Relaxed structures: Sc5Se4S

Films of Sc5Se4S with (010) faces were cut to different thicknesses. Each has the bulk's composition, and bare surfaces. The in-plane lattice was held at the bulk's, and all atoms relaxed.

Sc5Se4S (Immm), relaxed in PBEsol:
{"group": "Immm", "cell": {"a": 3.769, "b": 5.347, "c": 18.973}, "sites": [["S", "2d", 0, 0.5, 0], ["Sc", "2a", 0, 0, 0], ["Sc", "4i", 0, 0, 0.2021], ["Sc", "4i", 0, 0, 0.4095], ["Se", "4j", 0, 0.5, 0.196], ["Se", "4j", 0, 0.5, 0.3991]]}

The (010) surface of Sc5Se4S (Immm), 5.3 Å film, relaxed in r2SCAN:
20
Lattice="19.1842 0 0 0 3.8182 0 0 0 15.6735" pbc="T T F"
Se 7.645 0 6.102
Se 11.539 0 6.102
Se 3.769 0 6.213
Se 15.415 0 6.213
S 0 0 6.432
Sc 9.592 1.909 6.676
Sc 5.717 1.909 6.759
Sc 13.467 1.909 6.759
Sc 1.819 1.909 6.865
Sc 17.366 1.909 6.865
Sc 7.773 0 8.808
Sc 11.411 0 8.808
Sc 3.875 0 8.915
Sc 15.31 0 8.915
Sc 0 0 8.997
S 9.592 1.909 9.241
Se 5.823 1.909 9.461
Se 13.361 1.909 9.461
Se 1.947 1.909 9.571
Se 17.237 1.909 9.571

The (010) surface of Sc5Se4S (Immm), 5.3 Å film, relaxed in PBEsol:
20
Lattice="18.9726 0 0 0 3.7686 0 0 0 15.6735" pbc="T T F"
Se 7.56 0 6.111
Se 11.413 0 6.111
Se 3.726 0 6.221
Se 15.246 0 6.221
S 0 0 6.45
Sc 9.486 1.884 6.681
Sc 5.655 1.884 6.771
Sc 13.318 1.884 6.771
Sc 1.797 1.884 6.876
Sc 17.176 1.884 6.876
Sc 7.689 0 8.797
Sc 11.283 0 8.797
Sc 3.832 0 8.903
Sc 15.141 0 8.903
Sc 0 0 8.992
S 9.486 1.884 9.224
Se 5.76 1.884 9.453
Se 13.213 1.884 9.453
Se 1.927 1.884 9.562
Se 17.046 1.884 9.562

The (010) surface of Sc5Se4S (Immm), 8.0 Å film, relaxed in r2SCAN:
30
Lattice="19.1842 0 0 0 3.8182 0 0 0 18.347" pbc="T T F"
Se 3.781 0 6.245
Se 15.404 0 6.245
Se 7.667 0 6.269
Se 11.518 0 6.269
S 0 0 6.393
Sc 1.803 1.909 6.652
Sc 5.706 1.909 6.65
Sc 13.478 1.909 6.65
Sc 17.381 1.909 6.652
Sc 9.592 1.909 6.754
Sc 0 0 9.174
Sc 3.855 0 9.174
Sc 7.819 0 9.174
Sc 11.365 0 9.174
Sc 15.329 0 9.174
Se 1.928 1.909 9.174
Se 5.804 1.909 9.174
S 9.592 1.909 9.174
Se 13.38 1.909 9.174
Se 17.256 1.909 9.174
Sc 9.592 1.909 11.593
Sc 1.803 1.909 11.695
Sc 5.706 1.909 11.697
Sc 13.478 1.909 11.697
Sc 17.381 1.909 11.695
S 0 0 11.954
Se 3.781 0 12.102
Se 7.667 0 12.078
Se 11.518 0 12.078
Se 15.404 0 12.102

The (010) surface of Sc5Se4S (Immm), 8.0 Å film, relaxed in PBEsol:
30
Lattice="18.9726 0 0 0 3.7686 0 0 0 18.347" pbc="T T F"
Se 3.737 0 6.274
Se 7.584 0 6.295
Se 11.389 0 6.295
Se 15.235 0 6.274
S 0 0 6.423
Sc 1.781 1.884 6.676
Sc 5.649 1.884 6.675
Sc 13.324 1.884 6.675
Sc 17.192 1.884 6.676
Sc 9.486 1.884 6.774
Sc 0 0 9.174
Sc 3.813 0 9.174
Sc 7.721 0 9.174
Sc 11.251 0 9.174
Sc 15.16 0 9.174
Se 1.908 1.884 9.174
Se 5.742 1.884 9.174
S 9.486 1.884 9.174
Se 13.23 1.884 9.174
Se 17.065 1.884 9.174
Sc 9.486 1.884 11.573
Sc 1.781 1.884 11.671
Sc 5.649 1.884 11.672
Sc 13.324 1.884 11.672
Sc 17.192 1.884 11.671
S 0 0 11.924
Se 3.737 0 12.073
Se 7.584 0 12.052
Se 11.389 0 12.052
Se 15.235 0 12.073

The (010) surface of Sc5Se4S (Immm), 10.7 Å film, relaxed in r2SCAN:
40
Lattice="19.1842 0 0 0 3.8182 0 0 0 21.0206" pbc="T T F"
Se 3.764 0 6.095
Se 7.644 0 6.115
Se 11.541 0 6.115
Se 15.42 0 6.095
S 0 0 6.368
Sc 5.682 1.909 6.612
Sc 13.502 1.909 6.612
Sc 1.818 1.909 6.684
Sc 9.592 1.909 6.669
Sc 17.366 1.909 6.684
Sc 3.85 0 8.849
Sc 15.335 0 8.849
Sc 7.839 0 8.866
Sc 11.345 0 8.866
Sc 0 0 8.997
Se 5.803 1.909 9.247
S 9.592 1.909 9.218
Se 13.381 1.909 9.247
Se 1.94 1.909 9.324
Se 17.245 1.909 9.324
Se 7.653 0 11.697
Se 11.532 0 11.697
S 0 0 11.802
Se 3.789 0 11.774
Se 15.395 0 11.774
Sc 9.592 1.909 12.024
Sc 1.753 1.909 12.154
Sc 5.742 1.909 12.172
Sc 13.442 1.909 12.172
Sc 17.431 1.909 12.154
Sc 7.774 0 14.337
Sc 11.41 0 14.337
Sc 0 0 14.352
Sc 3.91 0 14.408
Sc 15.274 0 14.408
S 9.592 1.909 14.652
Se 1.949 1.909 14.906
Se 5.828 1.909 14.926
Se 13.356 1.909 14.926
Se 17.236 1.909 14.906

The (010) surface of Sc5Se4S (Immm), 10.7 Å film, relaxed in PBEsol:
40
Lattice="18.9726 0 0 0 3.7686 0 0 0 21.0206" pbc="T T F"
Se 3.721 0 6.147
Se 15.252 0 6.147
Se 7.564 0 6.154
Se 11.409 0 6.154
S 0 0 6.44
Sc 1.787 1.884 6.74
Sc 5.631 1.884 6.672
Sc 9.486 1.884 6.713
Sc 13.342 1.884 6.672
Sc 17.185 1.884 6.74
Sc 3.822 0 8.878
Sc 7.745 0 8.887
Sc 11.227 0 8.887
Sc 15.151 0 8.878
Sc 0 0 9.054
S 9.486 1.884 9.236
Se 5.748 1.884 9.288
Se 13.225 1.884 9.288
Se 1.93 1.884 9.355
Se 17.042 1.884 9.355
Se 3.739 0 11.733
Se 7.556 0 11.666
Se 11.417 0 11.666
Se 15.234 0 11.733
S 0 0 11.784
Sc 9.486 1.884 11.967
Sc 1.741 1.884 12.134
Sc 5.664 1.884 12.143
Sc 13.308 1.884 12.143
Sc 17.231 1.884 12.134
Sc 0 0 14.308
Sc 3.856 0 14.348
Sc 7.699 0 14.28
Sc 11.274 0 14.28
Sc 15.117 0 14.348
S 9.486 1.884 14.58
Se 1.922 1.884 14.866
Se 5.766 1.884 14.874
Se 13.207 1.884 14.874
Se 17.05 1.884 14.866
